Relaxed structures: Sc2Hf2N3

Films of Sc2Hf2N3 were cut with (001) or (110) faces. Each has the bulk's composition, and bare surfaces. Indices refer to the conventional cell of the ordered crystal (C2/m). The in-plane lattice was held at the bulk's, and all atoms relaxed.

Sc2Hf2N3 (C2/m), relaxed in PBEsol:
{"group": "C2/m", "cell": {"a": 10.584, "b": 3.178, "c": 5.493, "beta": 100.59}, "sites": [["Hf", "4i", 0.1248, 0.5, 0.8858], ["N", "2a", 0, 0, 0], ["N", "4i", 0.2481, 0, 0.7532], ["Sc", "4i", 0.1354, 0, 0.3688]]}

The (001) surface of Sc2Hf2N3 (C2/m), 10.8 Å film, relaxed in r2SCAN:
14
Lattice="5.564 0.0007 0 -0.9199 3.0637 0 0 0 22.3807" pbc="T T F"
Sc 1.974 0.593 6.538
N 2.785 2.506 7.181
Hf 4.654 1.397 7.819
N 0.952 0.286 8.461
Hf 1.859 2.228 9.155
N 3.746 1.125 9.789
Sc 4.581 3.045 10.467
Sc 2.984 0.896 11.913
N 3.818 2.816 12.592
Hf 0.141 1.712 13.225
N 1.968 0.591 13.919
Hf 2.91 2.544 14.562
N 4.78 1.435 15.2
Sc 0.946 0.284 15.842

The (001) surface of Sc2Hf2N3 (C2/m), 10.8 Å film, relaxed in PBEsol:
14
Lattice="5.5258 0 0 -0.914 3.0439 0 0 0 22.3807" pbc="T T F"
Sc 1.972 0.592 6.572
N 2.763 2.489 7.186
Hf 4.617 1.386 7.854
N 0.949 0.285 8.474
Hf 1.845 2.213 9.161
N 3.719 1.117 9.812
Sc 4.549 3.025 10.468
Sc 2.963 0.89 11.912
N 3.793 2.798 12.569
Hf 0.141 1.701 13.219
N 1.951 0.586 13.906
Hf 2.895 2.528 14.526
N 4.749 1.426 15.195
Sc 0.928 0.279 15.809

The (110) surface of Sc2Hf2N3 (C2/m), 9.1 Å film, relaxed in r2SCAN:
21
Lattice="5.5254 -0.0045 0 -0.9825 5.4766 0 0 0 21.3603" pbc="T T F"
Hf -0.214 4.768 6.641
N 3.69 3.572 6.992
Sc 1.888 2.357 7.067
N 0.052 0.915 7.64
Sc 2.726 5.123 8.032
N 0.821 3.935 8.306
Hf 4.634 2.632 8.73
Hf 0.885 0.172 9.581
N 3.671 4.365 9.923
Sc 1.769 3.23 10.231
N -0.002 1.869 10.68
Sc 3.753 0.504 11.13
N 0.869 4.846 11.438
Hf 4.637 3.562 11.779
Hf 0.888 1.102 12.63
N 3.718 5.275 13.054
Sc 1.814 4.087 13.329
N -0.055 2.824 13.72
Sc 3.634 1.377 14.293
N 1.833 0.162 14.368
Hf -0.771 4.447 14.719

The (110) surface of Sc2Hf2N3 (C2/m), 9.1 Å film, relaxed in PBEsol:
21
Lattice="5.4931 -0.0001 0 -0.9724 5.4395 0 0 0 21.3603" pbc="T T F"
Hf -0.207 4.726 6.664
N 3.659 3.554 7.001
Sc 1.867 2.339 7.133
N 0.052 0.913 7.643
Sc 2.727 5.089 8.067
N 0.835 3.909 8.326
Hf 4.614 2.622 8.749
Hf 0.88 0.163 9.585
N 3.646 4.338 9.929
Sc 1.758 3.207 10.233
N 0 1.857 10.68
Sc 3.735 0.507 11.128
N 0.875 4.815 11.432
Hf 4.613 3.55 11.776
Hf 0.879 1.092 12.612
N 3.686 5.244 13.034
Sc 1.794 4.064 13.293
N -0.052 2.801 13.718
Sc 3.626 1.375 14.227
N 1.834 0.159 14.36
Hf -0.765 4.427 14.696
